Crystal record: WMo2Pt (P4/mmm)

The starting structure is that of Mo3Pt (Pm-3m), with 1/3 of the Mo replaced by W in one ordered arrangement.

How was it computed?
We optimised the atoms and lattice with plane-wave PBEsol, keeping the symmetry. For comparison we relaxed it with the machine-learned potential PET-OMat-S.

Computing times, on virtual CPUs of a shared Intel Xeon (Granite Rapids) server
Method | k-points | One run
PBEsol | 9×9×9 | 31 s on 1 CPU
r2SCAN | 9×9×9 | 14 s on 1 CPU
PET-OMat-S | n/a | under 1 s on 1 CPU
One run is the wall time to compute the 4-atom cell from scratch, at fixed geometry with those k-points, plus any analysis of its bands, orbitals and charges, which differs between methods.

The plasma energy is the unscreened one, from the bands' slopes on the Fermi surface, which was sampled on a fine grid of its own, and not on the k-mesh. It is not the plasmon's energy, which is shifted by transitions between bands. Among metals that have been measured, Drude fits to optical data mostly come within 10% of such values for simple and noble metals. They are up to about 40% lower for transition metals and their compounds, and lower still for strongly correlated ones. The mean over directions is a root mean square. Spin-orbit coupling can matter with Pt and W: in tests on metals with 5d elements, it lowered the plasma energy by 5% typically and 17% at most. The resistivity is only the part that phonons cause in a perfect, ordered crystal, by the Boltzmann equation with harmonic phonons and no thermal expansion. In tests, half of 39 compounds measured 1.2 to 2 times PBEsol's, in part from their defects. A third measured more, carbides often several times as much, and a few somewhat less. Spin-orbit coupling is left out, and can matter with Pt or W: in tests with Ta, W, Re, Ir and Pt, leaving it out put the resistivity 4 to 36% low. The mean over directions is the inverse of the mean conductivity, and is near a polycrystal's value.

What does the calculation predict?
Method | Formation energy (eV/atom) | Volume per atom (Å³) | Resistivity from phonons at 300 K (mean over directions), in μΩ cm | Drude plasma energy (mean over directions), in eV
PBEsol | −0.084 | 15.20 | 12.8 | 7.70
PET-OMat-S | −0.068 | 15.68 | n/a | n/a

It has no band gap in PBEsol, and the states at the Fermi level are mainly Mo d and W d.

What is known of its stability?
At 0 K, PBEsol finds no imaginary vibration in a supercell of 108 atoms, though PET-OMat-S finds it unstable, with imaginary vibration in a supercell of 32 atoms (down to 39i cm⁻¹).

Where are the atoms?
The crystal is tetragonal (P4/mmm). Its primitive cell in JSON:
{"lattice_angstrom": [[3.9133, 0.0, 0.0], [0.0, 3.9133, 0.0], [0.0, 0.0, 3.9697]], "species": ["Mo", "Mo", "W", "Pt"], "fractional": [[0.0, 0.5, 0.5], [0.5, 0.0, 0.5], [0.5, 0.5, 0.0], [0.0, 0.0, 0.0]]}